Tetragonal CdHg2Zn2Te5 from first principles

CdHg2Zn2Te5 was derived from CdHg2Zn2Se5 (I-4m2; itself made from CdZn4Se5 by substitution) by replacing Se by Te.

How was it computed?
Structure relaxed by HSE06 in our DFT code. Relaxed separately: r2SCAN (our DFT code) and the machine-learned potential MACE-MPA-0.

Computing times, on virtual CPUs of a shared AMD EPYC server
Method | k-points | One run
HSE06 (our DFT code) | 4×4×4 | 1.8 min on 4 CPUs
r2SCAN (our DFT code) | 6×6×6 | 2.1 min on 1 CPU
LAK (VASP) | 6×6×6 | not given
MN12-L (VASP) | 6×6×6 | not given
DSH (our DFT code) | 3×3×3 | 74 s on 2 CPUs
MACE-MPA-0 | n/a | under 1 s on 1 CPU
One run is the wall time to compute the 10-atom cell from scratch, at fixed geometry with those k-points, plus any analysis of its bands, orbitals and charges, which differs between methods. One run of DSH (our DFT code) leaves out the run for its permittivity. Semilocal runs correct the energies, forces and stresses of HSE06 (our DFT code) for a coarse k-mesh, and a single run's time leaves them out.

Spin-orbit coupling is left out of the properties listed below, though the crystal holds Hg and Te. The HSE06 k-mesh is coarse, which can put its gap about 0.05 eV off.

Where are the atoms?
data_CdHg2Zn2Te5
_symmetry_space_group_name_H-M 'I-4m2'
_symmetry_Int_Tables_number 119
_cell_length_a 4.512
_cell_length_b 4.512
_cell_length_c 32.132
_cell_angle_alpha 90
_cell_angle_beta 90
_cell_angle_gamma 90
loop_
_atom_site_label
_atom_site_fract_x
_atom_site_fract_y
_atom_site_fract_z
Zn1 0 0 0.2959
Te1 0 0.5 0.25
Te2 0.5 0 0.1587
Te3 0 0.5 0.0528
Cd1 0 0 0.5
Hg1 0 0 0.1057

What is known of its stability?
At 0 K, HSE06 finds no imaginary vibration at the zone centre.

What does the calculation predict?
Property | HSE06 | r2SCAN | MACE-MPA-0
Band gap (eV) | 0.96 | 0.56 | n/a
Formation energy (eV/atom) | −0.469 | −0.404 | −0.361
Volume per atom (Å³) | 32.71 | 32.54 | 33.94
Bulk modulus (GPa) | n/a | n/a | 38
Harmonic-mean electron mass (m_e) | n/a | 0.050 | n/a
Harmonic-mean hole mass (m_e) | n/a | 0.12 | n/a

In HSE06 the gap is direct. LDA in the program Quantum ESPRESSO disagrees on the band gap, giving 0.00 eV. PBEsol in our DFT code disagrees on the band gap, giving 0.15 eV.